Crystal record: Pd3Sn2S2 (R-3m)

The starting structure is a calculated one from the Alexandria database (agm002181912).

How was it computed?
Our DFT code relaxed the cell in r2SCAN, with our DFT code's soft PAW datasets, plane waves to 500 eV, Gaussian smearing of 0.1 eV. A copy was also relaxed with the hybrid HSE06 (our DFT code) and PBEsol (our DFT code).

Computing times, on virtual CPUs of a shared AMD EPYC server
Method | k-points | One run
r2SCAN (our DFT code) | 7×7×7 | 49 s on 1 CPU
r2SCAN (VASP) | 7×7×7 | not given
PBEsol (our DFT code) | 7×7×7 | 26 s on 1 CPU
r2SCAN+D3(BJ) (our DFT code) | 7×7×7 | 28 s on 1 CPU
HSE06 (our DFT code) | 7×7×7 | 47 s on 6 CPUs
One run is the wall time to compute the 7-atom cell from scratch, at fixed geometry with those k-points, plus any analysis of its bands, orbitals and charges, which differs between methods.

The formation energy's elemental references include the S8 molecule. The resistivity is only the part that phonons cause in a perfect, ordered crystal, by the Boltzmann equation with harmonic phonons and no thermal expansion. In tests, half of 74 compounds measured 1.1 to 2 times r2SCAN's value, or 1.2 to 2.1 times PBEsol's, in part from their defects. A quarter measured more, carbides often several times as much, and a few about a third less than was computed. The mean over directions is the inverse of the mean conductivity, and is near a polycrystal's value. HSE06 tends to make a metal's bands too wide and its moments too large, so a GGA is often nearer to measurement.

Where are the atoms?
The crystal is trigonal (R-3m). Its primitive cell in POSCAR format:
Pd3Sn2S2
1.0
2.9692 1.7143 4.4598
-2.9692 1.7143 4.4598
0 -3.4285 4.4598
S Pd Sn
2 3 2
Direct
0.2866 0.2866 0.2866
0.7134 0.7134 0.7134
0 0 0.5
0.5 0 0
0 0.5 0
0 0 0
0.5 0.5 0.5

What does the calculation predict?
Formation energy (eV/atom): r2SCAN gives −0.451, HSE06 gives −0.524, PBEsol gives −0.488
Volume per atom (Å³): r2SCAN gives 19.46, HSE06 gives 19.41, PBEsol gives 18.83
Resistivity from phonons at 300 K (mean over directions), in μΩ cm: PBEsol gives 100
Bulk modulus (GPa): PBEsol gives 79

It has no band gap in r2SCAN. It has none in HSE06 either.

What is known of its stability?
At 0 K, PBEsol finds no imaginary vibration in a supercell of 56 atoms.